Relaxed structures: Sr4AuInN2

A uniaxial stress strained Sr4AuInN2 along [100]. Positive strain is tensile. Indices refer to the conventional cell of the ordered crystal (Amm2). The atoms and the rest of the lattice relaxed, so that the only stress is the imposed one.

Sr4AuInN2 (Amm2), relaxed in PBE (SIESTA):
{"group": "Amm2", "cell": {"a": 5.324, "b": 3.78, "c": 20.144}, "sites": [["Au", "2a", 0, 0, 0.0307], ["In", "2b", 0.5, 0, 0.9671], ["N", "2a", 0, 0, 0.8048], ["N", "2b", 0.5, 0, 0.1957], ["Sr", "2a", 0, 0, 0.2161], ["Sr", "2a", 0, 0, 0.3914], ["Sr", "2b", 0.5, 0, 0.6096], ["Sr", "2b", 0.5, 0, 0.7847]]}

Sr4AuInN2 (Amm2), +1.2% uniaxial strain along [100], relaxed in PBEsol (VASP):
{"group": "Amm2", "cell": {"a": 5.292, "b": 3.713, "c": 19.758}, "sites": [["Au", "2a", 0, 0, 0.9721], ["In", "2b", 0.5, 0, 0.0319], ["N", "2a", 0, 0, 0.1954], ["N", "2b", 0.5, 0, 0.8038], ["Sr", "2a", 0, 0, 0.6077], ["Sr", "2a", 0, 0, 0.7846], ["Sr", "2b", 0.5, 0, 0.2141], ["Sr", "2b", 0.5, 0, 0.3903]]}

Sr4AuInN2 (Amm2), +1.2% uniaxial strain along [100], relaxed in PBE (SIESTA):
{"group": "Amm2", "cell": {"a": 5.388, "b": 3.77, "c": 20.065}, "sites": [["Au", "2a", 0, 0, 0.0306], ["In", "2b", 0.5, 0, 0.967], ["N", "2a", 0, 0, 0.8044], ["N", "2b", 0.5, 0, 0.196], ["Sr", "2a", 0, 0, 0.2158], ["Sr", "2a", 0, 0, 0.3915], ["Sr", "2b", 0.5, 0, 0.6097], ["Sr", "2b", 0.5, 0, 0.7848]]}

Sr4AuInN2 (Amm2), +2.4% uniaxial strain along [100], relaxed in PBEsol (VASP):
{"group": "Amm2", "cell": {"a": 5.355, "b": 3.704, "c": 19.683}, "sites": [["Au", "2a", 0, 0, 0.028], ["In", "2b", 0.5, 0, 0.9679], ["N", "2a", 0, 0, 0.8043], ["N", "2b", 0.5, 0, 0.1966], ["Sr", "2a", 0, 0, 0.2151], ["Sr", "2a", 0, 0, 0.3924], ["Sr", "2b", 0.5, 0, 0.6098], ["Sr", "2b", 0.5, 0, 0.786]]}

Sr4AuInN2 (Amm2), +2.4% uniaxial strain along [100], relaxed in PBE (SIESTA):
{"group": "Amm2", "cell": {"a": 5.452, "b": 3.761, "c": 19.99}, "sites": [["Au", "2a", 0, 0, 0.0307], ["In", "2b", 0.5, 0, 0.9668], ["N", "2a", 0, 0, 0.8041], ["N", "2b", 0.5, 0, 0.1963], ["Sr", "2a", 0, 0, 0.2156], ["Sr", "2a", 0, 0, 0.3916], ["Sr", "2b", 0.5, 0, 0.6098], ["Sr", "2b", 0.5, 0, 0.785]]}

Sr4AuInN2 (Amm2), +3.6% uniaxial strain along [100], relaxed in PBEsol (VASP):
{"group": "Amm2", "cell": {"a": 5.417, "b": 3.696, "c": 19.612}, "sites": [["Au", "2a", 0, 0, 0.0282], ["In", "2b", 0.5, 0, 0.9676], ["N", "2a", 0, 0, 0.804], ["N", "2b", 0.5, 0, 0.1969], ["Sr", "2a", 0, 0, 0.2149], ["Sr", "2a", 0, 0, 0.3925], ["Sr", "2b", 0.5, 0, 0.6099], ["Sr", "2b", 0.5, 0, 0.7862]]}

Sr4AuInN2 (Amm2), +3.6% uniaxial strain along [100], relaxed in PBE (SIESTA):
{"group": "Amm2", "cell": {"a": 5.516, "b": 3.752, "c": 19.916}, "sites": [["Au", "2a", 0, 0, 0.031], ["In", "2b", 0.5, 0, 0.9665], ["N", "2a", 0, 0, 0.8039], ["N", "2b", 0.5, 0, 0.1966], ["Sr", "2a", 0, 0, 0.2153], ["Sr", "2a", 0, 0, 0.3918], ["Sr", "2b", 0.5, 0, 0.6099], ["Sr", "2b", 0.5, 0, 0.7851]]}

Sr4AuInN2 (Amm2), +3.6% uniaxial strain along [100], other dimensions held, relaxed in PBEsol (VASP):
{"group": "Amm2", "cell": {"a": 5.417, "b": 3.722, "c": 19.844}, "sites": [["Au", "2a", 0, 0, 0.0269], ["In", "2b", 0.5, 0, 0.9682], ["N", "2a", 0, 0, 0.804], ["N", "2b", 0.5, 0, 0.1969], ["Sr", "2a", 0, 0, 0.216], ["Sr", "2a", 0, 0, 0.3919], ["Sr", "2b", 0.5, 0, 0.6106], ["Sr", "2b", 0.5, 0, 0.7856]]}

Sr4AuInN2 (Amm2), +3.6% uniaxial strain along [100], other dimensions held, relaxed in PBE (SIESTA):
{"group": "Amm2", "cell": {"a": 5.516, "b": 3.78, "c": 20.144}, "sites": [["Au", "2a", 0, 0, 0.03], ["In", "2b", 0.5, 0, 0.9672], ["N", "2a", 0, 0, 0.8038], ["N", "2b", 0.5, 0, 0.1966], ["Sr", "2a", 0, 0, 0.2163], ["Sr", "2a", 0, 0, 0.3911], ["Sr", "2b", 0.5, 0, 0.6105], ["Sr", "2b", 0.5, 0, 0.7845]]}
